Crystal record: CdSnSeTe (R-3m)

This crystal was derived from PbSnSeTe (R-3m; itself made from PbTe by substitution) by replacing Pb by Cd.

PBEsol: plane-wave DFT (our DFT code), gave the structure
PET-OMat-S: machine-learned potential, relaxed for itself
TASK: meta-GGA DFT (VASP), at the PBEsol geometry

Computing times, on virtual CPUs of a shared AMD EPYC server
Method | k-points | One run
PBEsol (our DFT code) | 10×10×10 | 1.7 min on 1 CPU
TASK (VASP) | 10×10×10 | not given
HISS (our DFT code) | 6×6×6 | 72 s on 8 CPUs
HSE06 (our DFT code) | 6×6×6 | 74 s on 8 CPUs
PET-OMat-S | n/a | under 1 s on 1 CPU
One run is the wall time to compute the 8-atom cell from scratch, at fixed geometry with those k-points, plus any analysis of its bands, orbitals and charges, which differs between methods.

A machine-learned potential finds that this structure, once disturbed, distorts and gains at least 10 meV per atom. TASK is a meta-GGA for band gaps, whose exchange depends strongly on the kinetic energy density, with LDA correlation. The density of states is a broadened average over interpolated bands, and can be 20% or more from the value at the Fermi level itself.

Formation energy (eV/atom): PBEsol gives −0.368, PET-OMat-S gives −0.363
Volume per atom (Å³): PBEsol gives 26.52, PET-OMat-S gives 28.26
Bulk modulus (GPa): PBEsol gives 57, PET-OMat-S gives 46
Density of states at E_F (states/eV per atom): PBEsol gives 0.13, TASK gives 0.03
Shear modulus (GPa): PBEsol gives 26, PET-OMat-S gives 19
Debye temperature from elasticity (K): PBEsol gives 215, PET-OMat-S gives 187
Highest phonon at Γ (cm⁻¹): PBEsol gives 148, PET-OMat-S gives 140

It has no band gap in PBEsol.

At 0 K, PBEsol finds no imaginary vibration at the zone centre, though PET-OMat-S finds a vibration that is very soft or unstable.

The crystal is trigonal (R-3m). Its primitive cell in POSCAR format:
CdSnSeTe
1.0
2.1161 3.6652 0
-2.1161 3.6652 0
0 -2.4435 13.6784
Se Sn Te Cd
2 2 2 2
Direct
0.2454 0.2454 0.7362
0.7546 0.7546 0.2638
0.6196 0.6196 0.8589
0.3804 0.3804 0.1411
0 0 0
0.5 0.5 0.5
0.8751 0.8751 0.6253
0.1249 0.1249 0.3747